Relaxed structures: NbSn2PtS8

Sheets with different numbers of (100) layers were taken from layered NbSn2PtS8, stacked as in the bulk. Indices refer to the conventional cell of the ordered crystal (P2/m). Each sheet stands free in vacuum, and its atoms and in-plane lattice relaxed.

NbSn2PtS8 (P2/m), relaxed in rVV10 (our DFT code):
{"group": "P2/m", "cell": {"a": 5.665, "b": 7.294, "c": 6.462, "beta": 90.29}, "sites": [["Nb", "1b", 0, 0.5, 0], ["Pt", "1a", 0, 0, 0], ["S", "2m", 0.2487, 0, 0.3071], ["S", "2n", 0.2574, 0.5, 0.3193], ["S", "4o", 0.2453, 0.2452, 0.8489], ["Sn", "2k", 0, 0.2476, 0.5]]}

NbSn2PtS8 (P2/m), relaxed in vdW-DF2 (VASP):
{"group": "P2/m", "cell": {"a": 5.906, "b": 7.451, "c": 6.594, "beta": 90.38}, "sites": [["Nb", "1b", 0, 0.5, 0], ["Pt", "1a", 0, 0, 0], ["S", "2m", 0.2416, 0, 0.3072], ["S", "2n", 0.248, 0.5, 0.3166], ["S", "4o", 0.2379, 0.2467, 0.8503], ["Sn", "2k", 0, 0.2473, 0.5]]}

NbSn2PtS8 (P2/m), relaxed in r2SCAN+D3(BJ)+SOC (our DFT code):
{"group": "P2/m", "cell": {"a": 5.755, "b": 7.154, "c": 6.319, "beta": 90.31}, "sites": [["Nb", "1b", 0, 0.5, 0], ["Pt", "1a", 0, 0, 0], ["S", "2m", 0.2404, 0, 0.3088], ["S", "2n", 0.2494, 0.5, 0.3244], ["S", "4o", 0.2383, 0.2431, 0.847], ["Sn", "2k", 0, 0.2475, 0.5]]}

A sheet of NbSn2PtS8 (P2/m), 1 layer, unstable to distortion according to a learned potential, relaxed in r2SCAN+D3(BJ) (our DFT code):
12
Lattice="6.3091 0 0 0 7.1507 0 0 0 15.9167" pbc="T T F"
S 2.044 3.575 6.523
S 1.937 0 6.567
S 5.338 1.732 6.58
S 5.338 5.418 6.58
Pt 0 0 7.958
Sn 3.155 1.768 7.958
Nb 0 3.575 7.958
Sn 3.155 5.383 7.958
S 0.971 1.732 9.337
S 0.971 5.418 9.337
S 4.372 0 9.35
S 4.265 3.575 9.394

A sheet of NbSn2PtS8 (P2/m), 1 layer, unstable to distortion according to a learned potential, relaxed in rVV10 (our DFT code):
12
Lattice="6.4344 0 0 0 7.2598 0 0 0 15.9167" pbc="T T F"
S 1.962 0 6.541
S 2.053 3.63 6.503
S 5.454 1.771 6.556
S 5.454 5.489 6.556
Pt 0 0 7.958
Sn 3.217 1.796 7.958
Nb 0 3.63 7.958
Sn 3.217 5.464 7.958
S 4.472 0 9.376
S 0.98 1.771 9.361
S 4.382 3.63 9.414
S 0.98 5.489 9.361

A sheet of NbSn2PtS8 (P2/m), 1 layer, unstable to distortion according to a learned potential, relaxed in vdW-DF2 (VASP):
12
Lattice="6.5704 0 0 0 7.4228 0 0 0 15.9167" pbc="T T F"
S 2.004 0 6.526
S 5.578 1.824 6.543
S 2.074 3.711 6.498
S 5.578 5.599 6.543
Pt 0 0 7.958
Sn 3.285 1.834 7.958
Nb 0 3.711 7.958
Sn 3.285 5.589 7.958
S 4.566 0 9.39
S 0.993 1.824 9.374
S 4.497 3.711 9.418
S 0.993 5.599 9.374

A sheet of NbSn2PtS8 (P2/m), 1 layer, unstable to distortion according to a learned potential, relaxed in r2SCAN+D3(BJ)+SOC (our DFT code):
12
Lattice="6.3115 0 0 0 7.1448 0 0 0 15.9167" pbc="T T F"
S 2.042 3.572 6.524
S 1.936 0 6.567
S 5.338 1.731 6.578
S 5.338 5.414 6.578
Pt 0 0 7.958
Sn 3.156 1.767 7.958
Nb 0 3.572 7.958
Sn 3.156 5.378 7.958
S 4.376 0 9.35
S 0.974 1.731 9.339
S 0.974 5.414 9.339
S 4.27 3.572 9.392

A sheet of NbSn2PtS8 (P2/m), 2 layers, relaxed in r2SCAN+D3(BJ) (our DFT code):
24
Lattice="6.3144 0 0 0 7.1616 0 0 0 21.5833" pbc="T T F"
S 1.916 0 6.487
S 2.014 3.581 6.485
S 5.379 1.758 6.556
S 5.379 5.404 6.556
Sn 3.165 1.769 7.824
Sn 3.165 5.393 7.824
Pt 6.305 0 7.915
Nb 6.299 3.581 8.114
S 4.349 0 9.269
S 1.004 1.722 9.296
S 1.004 5.44 9.296
S 4.244 3.581 9.352
S 2.099 3.581 12.232
S 1.994 0 12.314
S 5.339 1.722 12.287
S 5.339 5.44 12.287
Nb 0.044 3.581 13.469
Pt 0.038 0 13.668
Sn 3.178 1.769 13.759
Sn 3.178 5.393 13.759
S 0.964 1.758 15.027
S 0.964 5.404 15.027
S 4.427 0 15.097
S 4.329 3.581 15.098

A sheet of NbSn2PtS8 (P2/m), 2 layers, relaxed in rVV10 (our DFT code):
24
Lattice="6.4463 0 0 0 7.2893 0 0 0 21.5833" pbc="T T F"
S 1.933 0 6.475
S 2.01 3.645 6.492
S 5.516 1.807 6.568
S 5.516 5.482 6.568
Sn 3.237 1.799 7.814
Sn 3.237 5.49 7.814
Pt 6.428 0 7.941
Nb -0.001 3.645 8.211
S 4.444 0 9.316
S 1.022 1.758 9.351
S 4.359 3.645 9.399
S 1.022 5.531 9.351
S 5.454 1.758 12.233
S 2.116 3.645 12.184
S 5.454 5.531 12.233
S 2.032 0 12.267
Nb 0.03 3.645 13.372
Pt 0.048 0 13.642
Sn 3.239 1.799 13.769
Sn 3.239 5.49 13.769
S 0.96 1.807 15.015
S 0.96 5.482 15.015
S 4.542 0 15.108
S 4.465 3.645 15.091

A sheet of NbSn2PtS8 (P2/m), 2 layers, relaxed in vdW-DF2 (VASP):
24
Lattice="6.5873 0 0 0 7.4556 0 0 0 21.5833" pbc="T T F"
S 1.972 0 6.33
S 5.64 1.856 6.435
S 2.03 3.728 6.366
S 5.64 5.599 6.435
Sn 3.306 1.838 7.671
Sn 3.306 5.618 7.671
Pt 6.554 0 7.813
Nb 0.004 3.728 8.134
S 4.535 0 9.204
S 1.026 1.813 9.25
S 1.026 5.642 9.25
S 4.484 3.728 9.29
S 5.591 1.813 12.333
S 2.133 3.728 12.293
S 5.591 5.642 12.333
S 2.082 0 12.379
Nb 0.026 3.728 13.449
Pt 0.063 0 13.77
Sn 3.311 1.838 13.912
Sn 3.311 5.618 13.912
S 0.977 1.856 15.149
S 0.977 5.599 15.149
S 4.587 3.728 15.217
S 4.646 0 15.253

A sheet of NbSn2PtS8 (P2/m), 2 layers, relaxed in r2SCAN+D3(BJ)+SOC (our DFT code):
24
Lattice="6.3163 0 0 0 7.1563 0 0 0 21.5833" pbc="T T F"
S 1.914 0 6.485
S 2.012 3.578 6.482
S 5.378 1.757 6.552
S 5.378 5.399 6.552
Sn 3.166 1.768 7.822
Sn 3.166 5.388 7.822
Pt 6.305 0 7.913
Nb 6.302 3.578 8.112
S 4.35 0 9.266
S 1.005 1.72 9.296
S 4.245 3.578 9.349
S 1.005 5.437 9.296
S 2.1 3.578 12.234
S 1.995 0 12.317
S 5.34 1.72 12.288
S 5.34 5.437 12.288
Nb 0.043 3.578 13.471
Pt 0.039 0 13.671
Sn 3.179 1.768 13.761
Sn 3.179 5.388 13.761
S 0.967 1.757 15.031
S 0.967 5.399 15.031
S 4.431 0 15.098
S 4.333 3.578 15.101
